Relaxed structures: CoCuF6

In CoCuF6, one Co atom in 4 was replaced by Fe, Ni or Rh. All runs used one cell of 32 atoms, in which the atoms and the lattice relaxed.

CoCuF6 (R-3), spin-polarized, relaxed in r2SCAN (doubtful):
{"group": "R-3", "cell": {"a": 4.945, "c": 13.102}, "sites": [["Co", "3b", 0, 0, 0.5], ["Cu", "3a", 0, 0, 0], ["F", "18f", 0.0001, 0.3831, 0.2499]]}

CoCuF6 (R-3), spin-polarized, relaxed in PBEsol (doubtful):
{"group": "R-3", "cell": {"a": 5.052, "c": 13.067}, "sites": [["Co", "3b", 0, 0, 0.5], ["Cu", "3a", 0, 0, 0], ["F", "18f", 0.007, 0.4044, 0.2486]]}

Fe substituting for Co in CoCuF6 (R-3), 1 in 4, spin-polarized, relaxed in r2SCAN (doubtful):
{"group": "R-3", "cell": {"a": 9.919, "c": 13.175}, "sites": [["Co", "9d", 0, 0.5, 0.5], ["Cu", "3a", 0, 0, 0], ["Cu", "9e", 0, 0.5, 0], ["F", "18f", 0.0012, 0.8094, 0.2506], ["F", "18f", 0.0012, 0.6935, 0.7503], ["F", "18f", 0.0263, 0.1677, 0.4171], ["F", "18f", 0.0296, 0.8613, 0.9179], ["Fe", "3b", 0, 0, 0.5]]}

Fe substituting for Co in CoCuF6 (R-3), 1 in 4, spin-polarized, relaxed in PBEsol (doubtful):
{"group": "R-3", "cell": {"a": 10.195, "c": 13.081}, "sites": [["Co", "9d", 0, 0.5, 0.5], ["Cu", "3a", 0, 0, 0], ["Cu", "9e", 0, 0.5, 0], ["F", "18f", 0.0021, 0.7057, 0.7515], ["F", "18f", 0.003, 0.2062, 0.7507], ["F", "18f", 0.0325, 0.1598, 0.4197], ["F", "18f", 0.0401, 0.8701, 0.9153], ["Fe", "3b", 0, 0, 0.5]]}

Ni substituting for Co in CoCuF6 (R-3), 1 in 4, spin-polarized, relaxed in r2SCAN (doubtful):
{"group": "R-3", "cell": {"a": 9.819, "c": 13.121}, "sites": [["Co", "9d", 0, 0.5, 0.5], ["Cu", "3a", 0, 0, 0], ["Cu", "9e", 0, 0.5, 0], ["F", "18f", 0.0002, 0.1905, 0.7507], ["F", "18f", 0.0037, 0.6942, 0.7475], ["F", "18f", 0.0193, 0.854, 0.9165], ["F", "18f", 0.0224, 0.1629, 0.4195], ["Ni", "3b", 0, 0, 0.5]]}

Ni substituting for Co in CoCuF6 (R-3), 1 in 4, spin-polarized, relaxed in PBEsol (doubtful):
{"group": "R-3", "cell": {"a": 10.012, "c": 13.035}, "sites": [["Co", "9d", 0, 0.5, 0.5], ["Cu", "3a", 0, 0, 0], ["Cu", "9e", 0, 0.5, 0], ["F", "18f", 0.0023, 0.1991, 0.7522], ["F", "18f", 0.0048, 0.7005, 0.75], ["F", "18f", 0.0258, 0.1603, 0.4196], ["F", "18f", 0.0312, 0.8616, 0.9151], ["Ni", "3b", 0, 0, 0.5]]}

Rh substituting for Co in CoCuF6 (R-3), 1 in 4, spin-polarized, relaxed in r2SCAN:
{"group": "R-3", "cell": {"a": 9.672, "c": 13.308}, "sites": [["Co", "9d", 0, 0.5, 0.5], ["Cu", "3a", 0, 0, 0], ["Cu", "9e", 0, 0.5, 0], ["F", "18f", 0.0012, 0.8213, 0.2508], ["F", "18f", 0.0022, 0.3209, 0.2479], ["F", "18f", 0.0036, 0.1642, 0.4169], ["F", "18f", 0.0171, 0.8475, 0.9192], ["Rh", "3b", 0, 0, 0.5]]}

Rh substituting for Co in CoCuF6 (R-3), 1 in 4, spin-polarized, relaxed in PBEsol (doubtful):
{"group": "R-3", "cell": {"a": 9.999, "c": 13.203}, "sites": [["Co", "9d", 0, 0.5, 0.5], ["Cu", "3a", 0, 0, 0], ["Cu", "9e", 0, 0.5, 0], ["F", "18f", 0.002, 0.3044, 0.2461], ["F", "18f", 0.0034, 0.1988, 0.7499], ["F", "18f", 0.0043, 0.1579, 0.4173], ["F", "18f", 0.0353, 0.8645, 0.9156], ["Rh", "3b", 0, 0, 0.5]]}
